BaMoWO6 (P-31m)

BaMoWO6 was built from BaW2O6 (C2/m) by replacing 50% of the W by Mo in an ordered pattern, then rearranging the Mo and W atoms into a pattern of space group P-31m.

Structure relaxed by r2SCAN in the program VASP. Relaxed separately: PBEsol (VASP).

Computing times, on virtual CPUs of a shared AMD EPYC server
Method | k-points | One run
r2SCAN (VASP) | 7×7×3 | not given
r2SCAN (GPAW) | 7×7×3 | 90 min on 8 CPUs
PBEsol (VASP) | 7×7×3 | not given
MVS (VASP) | 7×7×3 | not given
HSE06 (VASP) | 4×4×2 | not given
PBEsol+DMFT (w2dynamics) | 8×8×4 | not given
One run is the wall time to compute the 18-atom cell from scratch, at fixed geometry with those k-points, plus any analysis of its bands, orbitals and charges, which differs between methods. DMFT's k-points and times are for primitive cells, which can have fewer atoms, and one run covers its bands and all the iterations of its loop.

A machine-learned potential finds that this structure, once disturbed, distorts and gains at least 20 meV per atom. The density of states is a broadened average over interpolated bands, and can be 20% or more from the value at the Fermi level itself. Bulk BaMoWO6 (P-31m order) was computed with parallel spins. At its relaxed geometry under PBEsol, one antiparallel start ends about 65 meV per magnetic atom higher, and no other order was tried. A review of the runs doubts the spin moment per atom, as a missing or small moment may come from starting with too little spin, or none.

The crystal is trigonal (P-31m). Its primitive cell in extended XYZ format, in Å:
18
Lattice="2.6915 -4.6623 0.0403 2.6915 4.6623 0.0403 -0.1663 0 11.0973" pbc="T T T"
O 2.064 0.039 3.887
O 1.981 0.039 9.41
O 3.236 0.039 1.742
O 3.152 0.039 7.316
O 3.727 -2.786 1.749
O 3.644 -2.786 7.324
O 4.264 -1.799 3.92
O 4.181 -1.799 9.443
O 1.573 -2.786 3.88
O 1.49 -2.786 9.403
O 1.036 -1.799 1.709
O 0.952 -1.799 7.283
Ba 2.69 -4.624 0.17
Ba 2.61 -4.624 5.459
Mo 2.65 -1.515 2.815
Mo 2.65 1.593 2.815
W 2.567 -1.515 8.363
W 2.567 1.593 8.363

At 0 K, the machine-learned potential SevenNet-l3i5 finds it unstable, with imaginary vibration at the zone centre (down to 340i cm⁻¹). In r2SCAN another ordering, of space group P312, lies 57 meV/atom lower.

Property | r2SCAN | PBEsol
Formation energy (eV/atom) | −2.447 | −2.317
Spin moment per atom (μB) | 0.13 | 0.12
Volume per atom (Å³) | 15.48 | 15.20
Density of states within 0.4 eV of E_F (states/eV per atom) | 0.46 | 0.54

It has no band gap in r2SCAN, and the states at the Fermi level are mainly W d and Mo d. Dynamical mean-field theory (PBEsol+DMFT in w2dynamics; U = 3.7 eV and J = 0.53 eV on Mo d; a static U of 8 eV on O p) describes the paramagnet at 600 K. Such results depend on U and J, and some true Mott insulators stay metals. The paramagnet is a metal whose quasiparticles are damped, so its mass enhancement is rough. It has a mass enhancement of 1.7 and unscreened d moments of up to 1.1 μB.